Crystal record: Al5InPAs5 (Pm)

Al5InPAs5 was built from In6PAs5 (Pm; itself made from InAs by substitution) by replacing 83.3% of the In by Al in an ordered pattern.

The geometry is from r2SCAN (VASP, 450 eV cutoff) under symmetry constraints. Single-point runs followed with the hybrid HSEsol (VASP). Values from PBEsol (VASP) follow a separate relaxation.

Computing times, on virtual CPUs of a shared server
Method | k-points | One run
r2SCAN (VASP) | 4×6×3 | not given
r2SCAN (GPAW) | 4×6×3 | 4.8 min on 4 CPUs
PBEsol (VASP) | 4×6×3 | not given
SCAN (GPAW) | 4×6×3 | 5.2 min on 4 CPUs
HSEsol (VASP) | 2×4×2 | not given
One run is the wall time to compute the 12-atom cell from scratch, at fixed geometry with those k-points, plus any analysis of its bands, orbitals and charges, which differs between methods.

The formation energy's elemental references include orthorhombic P.

Monoclinic, Pm (No. 6), with a = 6.989 Å, b = 4.036 Å, c = 9.906 Å, β = 90.0°
P 1b (0.499, 1/2, 0.985)
As 1a (0.001, 0, 0.001), 1a (0.333, 0, 0.665), 1a (0.681, 0, 0.342), 1b (0.834, 1/2, 0.671), 1b (0.153, 1/2, 0.337)
Al 1a (0.337, 0, 0.914), 1a (0.669, 0, 0.588), 1a (0.000, 0, 1/4), 1b (0.829, 1/2, 0.919), 1b (0.165, 1/2, 0.585)
In 1b (0.499, 1/2, 0.243)

At 0 K, the machine-learned potential PET-MAD-S 1.6 finds no imaginary vibration in a supercell of 48 atoms. Its r2SCAN energy of mixing from In6PAs5 and Al6PAs5 in the Pm structure is +13 meV/atom.

Property | r2SCAN | HSEsol | PBEsol
Band gap (eV) | 1.51 | 1.76 | 1.08
Formation energy (eV/atom) | −0.591 | n/a | −0.399
Volume per atom (Å³) | 23.29 | n/a | 23.28
Harmonic-mean electron mass (m_e) | 0.317 | n/a | 0.313

In r2SCAN the gap is indirect; the valence edge is mainly As p; the conduction edge is mainly Al p and As s. The tight-binding model GFN1-xTB has no result, as it failed a test of convergence.